Relaxed structures: Ga4P3As

One point defect at a time was put into Ga4P3As: P vacancy (site 2 of 6); P vacancy (site 4 of 6); As interstitial. The perfect cell has 32 atoms. Its lattice was held, and the atoms relaxed.

A neutral P vacancy (site 2 of 6) in Ga4P3As (Pm), 32-atom cell, relaxed in r2SCAN:
31
Lattice="0 -7.7883 0 6.7466 -3.8942 0.0025 -2.2442 3.8942 12.7002" pbc="T T T"
Ga 0.184 -7.788 0.412
P 3.369 -5.875 2.337
P 0.005 -3.894 2.327
P 3.369 -1.913 2.337
Ga 1.021 -5.974 2.889
Ga 1.021 -1.815 2.889
Ga 4.538 -7.788 3.168
Ga 4.125 -3.894 3.278
As 1.074 -5.875 5.404
As 1.074 -1.914 5.404
P 4.489 -7.788 5.541
P 4.467 -3.894 5.583
Ga 2.261 -7.788 6.3
Ga 2.209 -3.894 6.301
Ga 5.578 -5.855 6.366
Ga 5.578 -1.933 6.366
P -1.107 -1.95 8.748
As 2.27 0 8.739
P -1.107 1.95 8.748
As 2.274 -3.894 8.805
Ga 3.455 -5.872 9.63
Ga -0.034 -3.894 9.593
Ga 3.455 -1.916 9.63
Ga -0.02 0 9.556
P 0.024 0 11.923
P 3.49 -5.924 12.012
P 0.069 -3.894 11.976
P 3.49 -1.864 12.012
Ga 1.218 -5.861 12.662
Ga 4.498 -3.894 12.688
Ga 1.218 -1.928 12.662

A neutral P vacancy (site 2 of 6) in Ga4P3As (Pm), 32-atom cell, relaxed in PBEsol:
31
Lattice="0 -7.7717 0 6.7261 -3.8859 -0.0033 -2.2483 3.8859 12.6814" pbc="T T T"
Ga 0.192 -7.772 0.441
P 3.352 -5.868 2.327
P 0.011 -3.886 2.326
P 3.352 -1.903 2.327
Ga 1.004 -5.986 2.865
Ga 1.004 -1.786 2.865
Ga 4.527 -7.772 3.156
Ga 4.112 -3.886 3.269
As 1.061 -5.865 5.378
As 1.061 -1.907 5.378
P 4.47 -7.772 5.526
P 4.448 -3.886 5.574
Ga 2.247 -7.772 6.285
Ga 2.192 -3.886 6.281
Ga 5.554 -5.844 6.353
Ga 5.554 -1.928 6.353
P -1.11 -1.946 8.735
As 2.255 0 8.722
P -1.11 1.946 8.735
As 2.26 -3.886 8.792
Ga -0.03 0 9.545
Ga 3.439 -5.862 9.617
Ga -0.046 -3.886 9.583
Ga 3.439 -1.91 9.617
P 0.012 0 11.907
P 3.479 -5.922 11.997
P 0.059 -3.886 11.963
P 3.479 -1.85 11.997
Ga 1.209 -5.849 12.639
Ga 1.209 -1.922 12.639
Ga 4.47 -3.886 12.665

A neutral P vacancy (site 4 of 6) in Ga4P3As (Pm), 32-atom cell, relaxed in r2SCAN:
31
Lattice="0 -7.7883 0 6.7466 -3.8942 0.0025 -2.2442 3.8942 12.7002" pbc="T T T"
P 3.38 -5.841 2.401
P -0.016 -3.892 2.355
P 3.376 -1.947 2.368
P -0.016 -0.002 2.355
Ga 1.099 -5.841 3.121
Ga 1.116 -1.947 3.103
Ga 4.499 -7.799 3.191
Ga 4.499 -3.883 3.191
As 1.105 -1.947 5.531
P 4.496 -7.81 5.585
As 1.009 -5.841 5.582
P 4.496 -3.873 5.585
Ga 2.27 -7.759 6.302
Ga 5.554 -5.841 6.346
Ga 2.27 -3.923 6.302
Ga 5.496 -1.947 6.64
As 2.277 -3.879 8.731
P -1.158 -1.947 8.723
As 2.277 -0.016 8.731
Ga 3.626 -1.947 9.429
Ga -0.01 -3.825 9.543
Ga -0.01 -0.069 9.543
Ga 3.395 -5.841 9.587
P 3.432 -1.947 11.842
P 3.393 -5.841 11.934
P 0.003 -3.895 11.909
P 0.003 0.001 11.909
Ga 1.144 -5.841 12.69
Ga 4.5 -3.886 12.699
Ga 1.174 -1.947 12.673
Ga 4.5 -0.008 12.699

A neutral P vacancy (site 4 of 6) in Ga4P3As (Pm), 32-atom cell, relaxed in PBEsol:
31
Lattice="0 -7.7717 0 6.7261 -3.8859 -0.0033 -2.2483 3.8859 12.6814" pbc="T T T"
P -0.018 -3.883 2.35
P -0.018 -0.003 2.35
P 3.371 -5.829 2.396
P 3.364 -1.943 2.362
Ga 1.093 -5.829 3.113
Ga 1.11 -1.943 3.097
Ga 4.485 -7.785 3.186
Ga 4.485 -3.872 3.186
As 1.097 -1.943 5.521
P 4.481 -7.8 5.577
As 0.976 -5.829 5.575
P 4.481 -3.857 5.577
Ga 2.257 -7.735 6.283
Ga 5.527 -5.829 6.326
Ga 2.257 -3.923 6.283
Ga 5.461 -1.943 6.676
As 2.264 -3.863 8.711
P -1.169 -1.943 8.705
As 2.264 -0.023 8.711
Ga 3.645 -1.943 9.394
Ga -0.024 -3.821 9.525
Ga -0.024 -0.065 9.525
Ga 3.371 -5.829 9.568
P 3.416 -1.943 11.805
P 3.374 -5.829 11.912
P -0.007 -3.888 11.889
P -0.007 0.002 11.889
Ga 1.165 -1.943 12.647
Ga 1.132 -5.829 12.669
Ga 4.475 -3.875 12.673
Ga 4.475 -0.01 12.673

A neutral As interstitial in Ga4P3As (Pm), 32-atom cell, spin-polarized, relaxed in r2SCAN:
33
Lattice="0 -7.7883 0 6.7466 -3.8942 0.0025 -2.2442 3.8942 12.7002" pbc="T T T"
Ga 3.408 -5.777 0.035
P 3.368 -5.823 2.294
P -0.029 -3.918 2.265
P 3.36 -1.99 2.324
P -0.043 -0.034 2.324
Ga 1.131 -5.867 2.93
Ga 4.448 -7.774 2.958
Ga 1.096 -1.986 3.035
Ga 4.462 -3.948 3.111
P 4.402 -7.843 5.26
As 1.079 -5.973 5.308
P 4.355 -4.163 5.448
As 1.063 -2.046 5.467
Ga 5.395 -2.177 5.703
Ga 2.256 -0.098 6.207
Ga 2.152 -4.02 6.293
Ga 5.559 -6.033 6.356
As -0.725 -4.872 7.542
As 2.291 -3.879 8.742
As 2.315 0.017 8.655
P -1.097 -1.906 8.756
P -1.044 1.994 9.529
Ga 3.45 -5.827 9.566
Ga 3.391 -1.929 9.623
Ga 0.057 -0.044 9.583
Ga 0.091 -3.696 9.816
P 3.384 -5.849 11.904
P 0.029 -0.02 11.927
P 3.353 -1.938 11.95
P 0.043 -3.816 12.111
Ga 4.505 -3.894 12.635
Ga 4.486 -0.003 12.691
Ga 1.139 1.935 12.673

A neutral As interstitial in Ga4P3As (Pm), 32-atom cell, spin-polarized, relaxed in PBEsol (doubtful):
33
Lattice="0 -7.7717 0 6.7261 -3.8859 -0.0033 -2.2483 3.8859 12.6814" pbc="T T T"
Ga 3.412 -5.746 0.03
P 3.348 -5.791 2.293
P -0.044 -3.9 2.254
P 3.343 -1.983 2.322
P -0.054 -0.033 2.325
Ga 4.419 -7.747 2.942
Ga 1.106 -5.847 2.915
Ga 1.085 -1.979 3.028
Ga 4.446 -3.926 3.123
P 4.349 -7.811 5.246
As 1.004 -5.963 5.305
P 4.319 -4.181 5.453
As 1.048 -2.049 5.456
Ga 5.271 -2.156 5.726
Ga 2.212 -0.086 6.195
Ga 2.117 -4.032 6.286
Ga 5.534 -6.046 6.352
As -0.585 -4.854 7.504
As 2.319 0.011 8.629
As 2.288 -3.872 8.726
P -1.098 -1.936 8.741
P -0.991 1.99 9.491
Ga 3.435 -5.821 9.553
Ga 3.422 -1.927 9.568
Ga 0.067 -0.075 9.553
Ga 0.106 -3.681 9.835
P 3.363 -5.835 11.885
P 3.346 -1.928 11.9
P 0.015 -0.015 11.896
P 0.035 -3.802 12.123
Ga 4.481 -3.879 12.601
Ga 4.457 -0.001 12.668
Ga 1.124 1.928 12.651
